Relaxed structures: SnSi5C6

The amount of N in SnSi5C6 was varied, by putting it in place of one C atom (site 1 of 6) in cells of 48 and 12 atoms. In each cell the atoms and the lattice relaxed.

SnSi5C6 (P3m1), relaxed in vdW-DF-cx (Quantum ESPRESSO):
{"group": "P3m1", "cell": {"a": 3.165, "c": 15.621}, "sites": [["C", "1a", 0, 0, 0.2053], ["C", "1a", 0, 0, 0.5257], ["C", "1b", "1/3", "2/3", 0.3658], ["C", "1b", "1/3", "2/3", 0.8834], ["C", "1c", "2/3", "1/3", 0.0448], ["C", "1c", "2/3", "1/3", 0.7261], ["Si", "1a", 0, 0, 0.3264], ["Si", "1b", "1/3", "2/3", 0.0049], ["Si", "1b", "1/3", "2/3", 0.4875], ["Si", "1c", "2/3", "1/3", 0.1659], ["Si", "1c", "2/3", "1/3", 0.8442], ["Sn", "1a", 0, 0, 0.6663]]}

N substituting for C (site 1 of 6) in SnSi5C6 (P3m1), 4.17% N, spin-polarized, relaxed in r2SCAN (VASP):
{"group": "P3m1", "cell": {"a": 6.308, "c": 15.577}, "sites": [["C", "1a", 0, 0, 0.3655], ["C", "1b", "1/3", "2/3", 0.2038], ["C", "1b", "1/3", "2/3", 0.5257], ["C", "1c", "2/3", "1/3", 0.0452], ["C", "1c", "2/3", "1/3", 0.726], ["C", "3d", 0.0003, 0.5001, 0.3652], ["C", "3d", 0.1652, 0.3304, 0.7281], ["C", "3d", 0.166, 0.3319, 0.0435], ["C", "3d", 0.3331, 0.1665, 0.2048], ["C", "3d", 0.3334, 0.1667, 0.5252], ["C", "3d", 0.5009, 0.0018, 0.8845], ["N", "1a", 0, 0, 0.8856], ["Si", "1a", 0, 0, 0.0064], ["Si", "1a", 0, 0, 0.4869], ["Si", "1b", "1/3", "2/3", 0.3255], ["Si", "1c", "2/3", "1/3", 0.1665], ["Si", "1c", "2/3", "1/3", 0.8433], ["Si", "3d", 0.0004, 0.5002, 0.4868], ["Si", "3d", 0.1662, 0.3324, 0.1658], ["Si", "3d", 0.1702, 0.3403, 0.8439], ["Si", "3d", 0.3332, 0.1666, 0.3259], ["Si", "3d", 0.5007, 0.0015, 0.006], ["Sn", "1b", "1/3", "2/3", 0.6682], ["Sn", "3d", 0.3328, 0.1664, 0.6656]]}

N substituting for C (site 1 of 6) in SnSi5C6 (P3m1), 4.17% N, spin-polarized, relaxed in PBEsol (GPAW):
{"group": "P3m1", "cell": {"a": 6.315, "c": 15.57}, "sites": [["C", "1a", 0, 0, 0.3656], ["C", "1b", "1/3", "2/3", 0.2037], ["C", "1b", "1/3", "2/3", 0.5268], ["C", "1c", "2/3", "1/3", 0.0449], ["C", "1c", "2/3", "1/3", 0.7254], ["C", "3d", 0.0004, 0.5002, 0.3655], ["C", "3d", 0.165, 0.3301, 0.7273], ["C", "3d", 0.166, 0.332, 0.0432], ["C", "3d", 0.3331, 0.1666, 0.2048], ["C", "3d", 0.3333, 0.1666, 0.5258], ["C", "3d", 0.5009, 0.0017, 0.884], ["N", "1a", 0, 0, 0.885], ["Si", "1a", 0, 0, 0.0066], ["Si", "1a", 0, 0, 0.4872], ["Si", "1b", "1/3", "2/3", 0.3257], ["Si", "1c", "2/3", "1/3", 0.1665], ["Si", "1c", "2/3", "1/3", 0.8432], ["Si", "3d", 0.0005, 0.5003, 0.4874], ["Si", "3d", 0.1662, 0.3324, 0.1659], ["Si", "3d", 0.1698, 0.3396, 0.8439], ["Si", "3d", 0.3332, 0.1666, 0.3262], ["Si", "3d", 0.5007, 0.0014, 0.0061], ["Sn", "1b", "1/3", "2/3", 0.668], ["Sn", "3d", 0.3332, 0.1666, 0.6653]]}

N substituting for C (site 1 of 6) in SnSi5C6 (P3m1), 16.7% N, relaxed in r2SCAN (VASP):
12
Lattice="3.1569 0 0 -1.5785 2.734 0 0 0 15.5107" pbc="T T T"
Si 0 1.823 0.104
C 1.578 0.911 0.635
Si 1.578 0.911 2.553
C 0 0 3.137
Si 0 0 5.037
C 0 1.823 5.642
Si 0 1.823 7.543
C 0 0 8.13
Sn 0 0 10.355
C 1.578 0.911 11.353
Si 1.578 0.911 13.119
N 0 1.823 13.763

N substituting for C (site 1 of 6) in SnSi5C6 (P3m1), 16.7% N, relaxed in PBEsol (GPAW):
12
Lattice="3.1629 0 0 -1.5814 2.7391 0 0 0 15.4746" pbc="T T T"
Si 0 1.826 0.104
C 1.581 0.913 0.624
Si 1.581 0.913 2.545
C 0 0 3.127
Si 0 0 5.029
C 0 1.826 5.635
Si 0 1.826 7.537
C 0 0 8.13
Sn 0 0 10.331
C 1.581 0.913 11.311
Si 1.581 0.913 13.094
N 0 1.826 13.716

N substituting for C (site 1 of 6) in SnSi5C6 (P3m1), 16.7% N, relaxed in vdW-DF-cx (Quantum ESPRESSO):
12
Lattice="3.1635 0 0 -1.5817 2.7397 0 0 0 15.5265" pbc="T T T"
Si 0 1.826 0.107
C 1.582 0.913 0.633
Si 1.582 0.913 2.556
C 0 0 3.138
Si 0 0 5.043
C 0 1.826 5.648
Si 0 1.826 7.554
C 0 0 8.142
Sn 0 0 10.362
C 1.582 0.913 11.361
Si 1.582 0.913 13.139
N 0 1.826 13.773
